Crystal record: ZrAuSb (Pnma)

ZrAuSb was modelled from ZrCuSn (Pnma) by replacing Cu by Au, then replacing Sn by Sb.

Method
The geometry is from r2SCAN (VASP, 450 eV cutoff) under symmetry constraints. Values from PBEsol (GPAW) and the machine-learned potential PET-MAD-S 1.6 follow a separate relaxation.

Computing times, on virtual CPUs of a shared Intel Xeon server
Method | k-points | One run
r2SCAN (VASP) | 5×7×4 | not given
PBEsol (GPAW) | 5×7×4 | 3.7 min on 8 CPUs
MS-B86bl (VASP) | 5×7×4 | not given
PET-MAD-S 1.6 | n/a | under 1 s on 1 CPU
One run is the wall time to compute the 12-atom cell from scratch, at fixed geometry with those k-points, plus any analysis of its bands, orbitals and charges, which differs between methods.

The cell's proportions changed by 28% as it relaxed. The density of states is a broadened average over interpolated bands, and can be 20% or more from the value at the Fermi level itself.

Structure
{"space_group": "Pnma (No. 62)", "abc_angstrom": [6.773, 4.063, 9.383], "angles": [90, 90, 90], "sites": [["Au", "4c", 0.2802, 0.25, 0.0921], ["Zr", "4c", 0.0075, 0.25, 0.8176], ["Sb", "4c", 0.1964, 0.25, 0.3881]]}

Properties
Formation energy (eV/atom): r2SCAN gives −0.476, PBEsol gives −0.485, PET-MAD-S 1.6 gives −0.474
Volume per atom (Å³): r2SCAN gives 21.52, PBEsol gives 20.86, PET-MAD-S 1.6 gives 21.61
Density of states within 0.4 eV of E_F (states/eV per atom): r2SCAN gives 0.41, PBEsol gives 0.44

It has no band gap in r2SCAN, and the states at the Fermi level are mainly Zr d.

Stability
At 0 K, PET-MAD-S 1.6 finds almost no stiffness against one strain.